Trigonal CoNiSn from first principles

This crystal was modelled from CoNiGe (P3m1; itself made from Co2Ge by substitution) by replacing Ge by Sn.

How was it computed?
Structure relaxed by PBEsol in the program VASP. Also run on that structure: r2SCAN (VASP) and LDA (GPAW). Relaxed separately: the machine-learned potential PET-OMat-S.

Computing times, on virtual CPUs of a shared server
Method | k-points | One run
PBEsol (VASP) | 11×11×8 | not given
LDA (GPAW) | 11×11×8 | 6.4 min on 6 CPUs
r2SCAN (VASP) | 11×11×8 | not given
PET-OMat-S | n/a | under 1 s on 1 CPU
One run is the wall time to compute the 6-atom cell from scratch, at fixed geometry with those k-points, plus any analysis of its bands, orbitals and charges, which differs between methods.

The density of states is a broadened average over interpolated bands, and can be 20% or more from the value at the Fermi level itself. Bulk CoNiSn was computed with parallel spins. At its relaxed geometry under PBEsol, one antiparallel start ends within 15 meV per magnetic atom, so the true order is left open.

Where are the atoms?
The crystal is trigonal (P3m1). Its primitive cell in POSCAR format:
CoNiSn
1.0
4.2116 0 0
-2.1058 3.6473 0
0 0 5.1921
Co Ni Sn
2 2 2
Direct
0.3333 0.6667 0.5018
0.6667 0.3333 0.7827
0 0 0.2161
0.3333 0.6667 0.9986
0.6667 0.3333 0.2784
0 0 0.7224

What does the calculation predict?
Formation energy (eV/atom): PBEsol gives −0.063, PET-OMat-S gives −0.007
Spin moment per atom (μB): PBEsol gives 0.18, r2SCAN gives 0.41, LDA gives 0.00
Volume per atom (Å³): PBEsol gives 13.29, PET-OMat-S gives 13.84
Bulk modulus (GPa): PET-OMat-S gives 147
Density of states at E_F (states/eV per atom): PBEsol gives 0.88, r2SCAN gives 0.55, LDA gives 0.92

It has no band gap in PBEsol, and the states at the Fermi level are mainly Co d and Ni d. In Quantum ESPRESSO, PBEsol gives a formation energy of −0.022 eV/atom.

What is known of its stability?
At 0 K, PET-OMat-S finds no imaginary vibration in a supercell of 48 atoms.